Relaxed structures: Sn2Se3

Films of Sn2Se3 with (0001) faces were cut to different thicknesses. Each has the bulk's composition, and bare surfaces. The in-plane lattice was held at the bulk's, and all atoms relaxed.

Sn2Se3 (R-3c), relaxed in r2SCAN (VASP):
{"group": "R-3c", "cell": {"a": 7.004, "c": 19.649}, "sites": [["Se", "18e", 0, 0.3156, 0.25], ["Sn", "12c", 0, 0, 0.1549]]}

Sn2Se3 (R-3c), relaxed in TM (VASP):
{"group": "R-3c", "cell": {"a": 6.898, "c": 19.708}, "sites": [["Se", "18e", 0, 0.3207, 0.25], ["Sn", "12c", 0, 0, 0.1586]]}

The (0001) surface of Sn2Se3 (R-3c), 6.5 Å film, relaxed in r2SCAN (VASP):
10
Lattice="7.004 0 0 -3.502 6.0656 0 0 0 19.0629" pbc="T T F"
Sn 0 4.044 6.929
Se 2.219 0.201 7.946
Se 5.721 1.821 7.946
Se 2.567 4.044 7.946
Sn 0 0 9.531
Sn 3.502 2.022 9.531
Se 4.785 0.201 11.117
Se 1.283 1.821 11.117
Se 4.437 4.044 11.117
Sn 0 4.044 12.133

The (0001) surface of Sn2Se3 (R-3c), 6.5 Å film, relaxed in PBEsol (VASP):
10
Lattice="6.978 0 0 -3.489 6.0431 0 0 0 19.0629" pbc="T T F"
Sn 0 4.029 6.955
Se 2.205 0.209 7.938
Se 5.694 1.805 7.938
Se 2.567 4.029 7.938
Sn 0 0 9.531
Sn 3.489 2.014 9.532
Se 4.773 0.209 11.125
Se 1.284 1.805 11.125
Se 4.41 4.029 11.125
Sn 0 4.029 12.107

The (0001) surface of Sn2Se3 (R-3c), 6.5 Å film, relaxed in TM (VASP):
10
Lattice="6.9166 0 0 -3.4583 5.9899 0 0 0 19.0629" pbc="T T F"
Sn 0 3.993 6.939
Se 2.185 0.209 7.941
Se 5.643 1.787 7.941
Se 2.547 3.993 7.941
Sn 0 0 9.531
Sn 3.458 1.997 9.531
Se 4.732 0.209 11.121
Se 1.274 1.787 11.121
Se 4.369 3.993 11.121
Sn 0 3.993 12.123

The (0001) surface of Sn2Se3 (R-3c), 9.7 Å film, relaxed in r2SCAN (VASP):
15
Lattice="7.004 0 0 -3.502 6.0656 0 0 0 22.3114" pbc="T T F"
Sn 0 4.044 6.928
Se 2.266 0.221 7.899
Se 5.68 1.852 7.899
Se 2.56 3.993 7.899
Sn 0 0 9.339
Sn 3.502 2.022 9.618
Se 4.801 0 11.156
Se 1.101 1.908 11.156
Se -2.401 4.158 11.156
Sn 0 4.044 12.693
Sn 0 0 12.973
Se -0.942 2.073 14.412
Se 2.178 4.214 14.412
Se -1.236 5.845 14.412
Sn 3.502 2.022 15.383

The (0001) surface of Sn2Se3 (R-3c), 9.7 Å film, relaxed in PBEsol (VASP):
15
Lattice="6.978 0 0 -3.489 6.0431 0 0 0 22.3114" pbc="T T F"
Sn 0 4.029 6.995
Se 2.268 0.243 7.904
Se 5.634 1.842 7.904
Se 2.566 3.958 7.904
Sn 0 0 9.345
Sn 3.489 2.014 9.647
Se 4.778 0 11.156
Se 1.1 1.906 11.156
Se -2.389 4.138 11.156
Sn 0 4.029 12.664
Sn 0 0 12.967
Se -0.923 2.085 14.407
Se 2.145 4.201 14.407
Se -1.221 5.8 14.407
Sn 3.489 2.014 15.316

The (0001) surface of Sn2Se3 (R-3c), 13.0 Å film, relaxed in r2SCAN (VASP):
20
Lattice="7.004 0 0 -3.502 6.0656 0 0 0 25.5599" pbc="T T F"
Sn 0 4.044 6.805
Se 2.218 0.206 7.803
Se 5.717 1.818 7.803
Se 2.571 4.042 7.803
Sn 0 0 9.391
Sn 3.502 2.022 9.395
Se 4.803 0.22 10.982
Se 1.291 1.796 10.982
Se 4.412 4.05 10.982
Sn 0 4.044 12.14
Sn 0 0 13.42
Se -1.291 2.248 14.578
Se 2.201 3.824 14.578
Se -0.91 6.06 14.578
Sn 3.502 2.022 16.165
Sn 0 4.044 16.169
Se 4.433 0.001 17.757
Se 1.287 2.226 17.757
Se 4.786 3.838 17.757
Sn 0 0 18.755

The (0001) surface of Sn2Se3 (R-3c), 13.0 Å film, relaxed in PBEsol (VASP):
20
Lattice="6.978 0 0 -3.489 6.0431 0 0 0 25.5599" pbc="T T F"
Sn 0 4.029 6.981
Se 2.191 0.198 7.927
Se 5.711 1.798 7.927
Se 2.565 4.047 7.927
Sn 0 0 9.541
Sn 3.489 2.014 9.506
Se 4.804 0.249 11.194
Se 1.303 1.758 11.194
Se 4.36 4.036 11.194
Sn 0 4.029 12.302
Sn 0 0 13.258
Se -1.303 2.271 14.365
Se 2.174 3.78 14.365
Se -0.871 6.036 14.365
Sn 0 4.029 16.019
Sn 3.489 2.014 16.054
Se 1.267 2.23 17.633
Se -2.191 3.831 17.633
Se 0.924 6.025 17.633
Sn 0 0 18.578
